Computed properties of SnGeSi2S8 (Imm2)

SnGeSi2S8 was derived from SnGeSi2O8 (Imm2; itself made from SiO2 by substitution) by replacing O by S.

How was it computed?
Structure relaxed by PBEsol in the program VASP. Relaxed separately: the machine-learned potential SevenNet-l3i5.

Computing times, on virtual CPUs of a shared server
Method | k-points | One run
PBEsol (VASP) | 6×6×6 | 2.8 min on 4 CPUs
SevenNet-l3i5 | n/a | under 1 s on 1 CPU
One run is the wall time to compute the 12-atom cell from scratch, at fixed geometry with those k-points, plus any analysis of its bands, orbitals and charges, which differs between methods.

A machine-learned potential finds that this structure, once disturbed, distorts and gains at least 205 meV per atom. The formation energy's elemental references include the S8 molecule.

Where are the atoms?
The crystal is orthorhombic (Imm2). Its primitive cell in extended XYZ format, in Å:
12
Lattice="-4.0762 4.1019 3.4756 4.0762 -4.1019 3.4756 4.0762 4.1019 -3.4756" pbc="T T T"
S 1.586 4.102 3.339
S 0 1.541 1.67
S -1.586 4.102 3.339
S 4.076 2.561 -1.805
S 1.575 4.102 0.145
S 0 1.5 5.277
S 2.501 0 3.62
S 4.076 2.602 1.802
Si 0 4.102 1.738
Si 0 0 6.947
Ge 0 0 3.469
Sn 4.076 0 1.739

Si has 6 S at 2.24 to 2.56 Å; Sn has 6 S at 2.45 to 2.60 Å; Ge has 6 S at 2.35 to 2.51 Å.

What does the calculation predict?
Property | Method and value
Formation energy (eV/atom) | PBEsol gives −0.244, SevenNet-l3i5 gives −0.187
Volume per atom (Å³) | PBEsol gives 19.37, SevenNet-l3i5 gives 20.61

It has no band gap in PBEsol.

What is known of its stability?
At 0 K, SevenNet-l3i5 finds it unstable, with imaginary vibration at the zone centre (down to 211i cm⁻¹).